Relaxed structures: PtNiGe2

Films of PtNiGe2 with (010) faces were cut to different thicknesses. Each has the bulk's composition, and bare surfaces. Indices refer to the conventional cell of the ordered crystal (P21/m). The in-plane lattice was held at the bulk's, and all atoms relaxed.

PtNiGe2 (P21/m), relaxed in PBEsol (VASP):
{"group": "P2_1/m", "cell": {"a": 5.44, "b": 3.599, "c": 6.004, "beta": 90.09}, "sites": [["Ge", "2e", 0.1711, 0.25, 0.4086], ["Ge", "2e", 0.2922, 0.75, 0.9154], ["Ni", "2e", 0.0057, 0.25, 0.8072], ["Pt", "2e", 0.4985, 0.75, 0.3039]]}

The (010) surface of PtNiGe2 (P21/m), 3.6 Å film, relaxed in PBEsol (VASP):
8
Lattice="6.0041 -0.0001 0 -0.0087 5.4404 0 0 0 14.7994" pbc="T T F"
Ge 2.999 1.253 6.036
Ge -0.006 4.187 6.035
Ni 1.5 0 7.402
Ni 4.504 0 7.398
Pt 1.496 2.72 7.399
Pt 4.499 2.72 7.4
Ge 6.001 1.253 8.764
Ge 2.996 4.188 8.763

The (010) surface of PtNiGe2 (P21/m), 5.4 Å film, relaxed in PBEsol (VASP):
12
Lattice="6.0041 -0.0001 0 -0.0087 5.4404 0 0 0 16.5989" pbc="T T F"
Ge 2.584 0.91 6.524
Ge 0.434 3.853 6.513
Pt 4.219 2.783 6.614
Ni 4.795 0.045 6.745
Ge 5.521 1.601 8.299
Pt 1.774 2.67 8.299
Ge 3.445 4.459 8.299
Ni 1.151 5.391 8.299
Ni 4.795 0.045 9.854
Pt 4.219 2.783 9.985
Ge 2.584 0.91 10.075
Ge 0.434 3.853 10.086

The (010) surface of PtNiGe2 (P21/m), 7.2 Å film, relaxed in PBEsol (VASP):
16
Lattice="6.0041 -0.0001 0 -0.0087 5.4404 0 0 0 18.3983" pbc="T T F"
Ge 0.442 3.814 6.433
Ge 2.647 0.85 6.473
Pt 4.244 2.771 6.652
Ni 4.843 0.038 6.781
Pt 1.792 2.668 8.173
Ni 1.177 5.391 8.207
Ge 5.5 1.583 8.391
Ge 3.52 4.446 8.368
Ge 2.476 0.994 10.03
Ge 0.496 3.857 10.007
Ni 4.819 0.05 10.191
Pt 4.204 2.772 10.225
Ni 1.152 5.402 11.617
Pt 1.751 2.67 11.746
Ge 3.348 4.59 11.926
Ge 5.553 1.626 11.966
